Relaxed structures: WMo3Se8

A uniaxial stress strained WMo3Se8 along [1-100]. Positive strain is tensile. The atoms and the rest of the lattice relaxed, so that the only stress is the imposed one.

WMo3Se8 (P-6m2), -1% uniaxial strain along [1-100], relaxed in PBE+D3(BJ):
{"group": "Amm2", "cell": {"a": 25.532, "b": 3.284, "c": 5.62}, "sites": [["Mo", "2b", 0.5, 0, 0.6665], ["Mo", "4c", 0.2503, 0, 0.3335], ["Se", "4c", 0.0662, 0, 0.3323], ["Se", "4c", 0.1846, 0, 0.6677], ["Se", "4c", 0.316, 0, 0.6677], ["Se", "4c", 0.4343, 0, 0.3323], ["W", "2a", 0, 0, 0.6665]]}

WMo3Se8 (P-6m2), -0.5% uniaxial strain along [1-100], relaxed in PBE+D3(BJ):
{"group": "Amm2", "cell": {"a": 25.512, "b": 3.281, "c": 5.649}, "sites": [["Mo", "2b", 0.5, 0, 0.6666], ["Mo", "4c", 0.2503, 0, 0.3334], ["Se", "4c", 0.0662, 0, 0.3328], ["Se", "4c", 0.1846, 0, 0.6672], ["Se", "4c", 0.316, 0, 0.6672], ["Se", "4c", 0.4343, 0, 0.3328], ["W", "2a", 0, 0, 0.6666]]}

WMo3Se8 (P-6m2), +0.5% uniaxial strain along [1-100], relaxed in PBE+D3(BJ):
{"group": "Amm2", "cell": {"a": 25.471, "b": 3.274, "c": 5.705}, "sites": [["Mo", "2b", 0.5, 0, 0.3332], ["Mo", "4c", 0.2503, 0, 0.6668], ["Se", "4c", 0.0661, 0, 0.6661], ["Se", "4c", 0.1847, 0, 0.3339], ["Se", "4c", 0.3159, 0, 0.3339], ["Se", "4c", 0.4344, 0, 0.6661], ["W", "2a", 0, 0, 0.3332]]}

WMo3Se8 (P-6m2), +1% uniaxial strain along [1-100], relaxed in PBE+D3(BJ):
{"group": "Amm2", "cell": {"a": 25.45, "b": 3.271, "c": 5.734}, "sites": [["Mo", "2b", 0.5, 0, 0.3331], ["Mo", "4c", 0.2503, 0, 0.6669], ["Se", "4c", 0.066, 0, 0.6656], ["Se", "4c", 0.1847, 0, 0.3344], ["Se", "4c", 0.3159, 0, 0.3344], ["Se", "4c", 0.4344, 0, 0.6656], ["W", "2a", 0, 0, 0.3331]]}

WMo3Se8 (P-6m2), +1% uniaxial strain along [1-100], other dimensions held, relaxed in PBE+D3(BJ):
{"group": "Amm2", "cell": {"a": 25.492, "b": 3.278, "c": 5.734}, "sites": [["Mo", "2b", 0.5, 0, 0.3332], ["Mo", "4c", 0.2503, 0, 0.6668], ["Se", "4c", 0.0659, 0, 0.6658], ["Se", "4c", 0.1849, 0, 0.3342], ["Se", "4c", 0.3158, 0, 0.3342], ["Se", "4c", 0.4346, 0, 0.6658], ["W", "2a", 0, 0, 0.3332]]}
